Relaxed structures: TiVSi4

Films of TiVSi4 with (001) faces were cut to different thicknesses. Each has the bulk's composition, and bare surfaces. Indices refer to the conventional cell of the ordered crystal (P2/c). The in-plane lattice was held at the bulk's, and all atoms relaxed.

TiVSi4 (P2/c), relaxed in PBE (VASP):
{"group": "P2/c", "cell": {"a": 4.695, "b": 8.45, "c": 4.697, "beta": 119.97}, "sites": [["Si", "4g", 0.1608, 0.3724, 0.0877], ["Si", "4g", 0.3348, 0.1222, 0.4115], ["Ti", "2f", 0.5, 0.3738, 0.75], ["V", "2e", 0, 0.124, 0.75]]}

The (001) surface of TiVSi4 (P2/c), 4.1 Å film, relaxed in PBE (VASP):
12
Lattice="4.6952 0 0 0 8.4503 0 0 0 16.3549" pbc="T T F"
Si 1.751 6.863 6.621
Si 4.089 5.871 6.709
Ti 0.502 3.529 7.054
V 2.803 0.57 7.252
Si 0.488 1.044 7.798
Si 2.857 3.131 7.872
Si 1.842 5.319 8.483
Si 4.211 7.406 8.557
V 1.896 7.88 9.103
Ti 4.196 4.922 9.301
Si 0.61 2.579 9.646
Si 2.948 1.588 9.734

The (001) surface of TiVSi4 (P2/c), 6.1 Å film, spin-polarized, relaxed in PBE (VASP):
18
Lattice="4.6952 0 0 0 8.4503 0 0 0 18.3893" pbc="T T F"
Si 3.858 5.089 6.549
Si 1.568 7.65 6.589
Ti 0.556 3.134 7.296
V 2.847 1.059 7.529
Si 3.958 7.306 7.647
Si 1.647 5.407 7.697
Si 0.503 0.863 8.336
Si 2.902 3.329 8.321
Ti 4.11 5.345 9.195
V 1.763 7.333 9.195
Si 3.022 0.863 10.053
Si 0.624 3.329 10.068
Si 1.879 5.407 10.692
Si 4.263 7.306 10.743
V 0.679 1.059 10.86
Ti 2.97 3.134 11.093
Si 4.363 5.089 11.841
Si 1.958 7.65 11.8

The (001) surface of TiVSi4 (P2/c), 8.1 Å film, relaxed in PBE (VASP):
24
Lattice="4.6952 0 0 0 8.4503 0 0 0 20.4237" pbc="T T F"
Si 3.887 5.102 6.634
Si 1.558 7.608 6.678
Ti 0.63 3.089 7.086
V 2.943 1.025 7.297
Si 1.666 5.37 7.771
Si 4.008 7.325 7.791
Si 2.954 3.197 8.324
Si 0.594 0.97 8.414
Ti 4.06 5.291 9.286
V 1.739 7.353 9.291
Si 2.976 1.021 9.796
Si 0.664 3.151 9.766
Si 4.072 7.429 10.628
Si 1.689 5.299 10.658
V 0.614 1.097 11.133
Ti 2.988 3.16 11.138
Si 1.759 7.48 12.01
Si 4.094 5.254 12.1
Si 3.04 1.125 12.633
Si 0.687 3.08 12.652
V 4.105 7.426 13.127
Ti 1.723 5.361 13.337
Si 0.795 0.842 13.746
Si 3.161 3.348 13.79
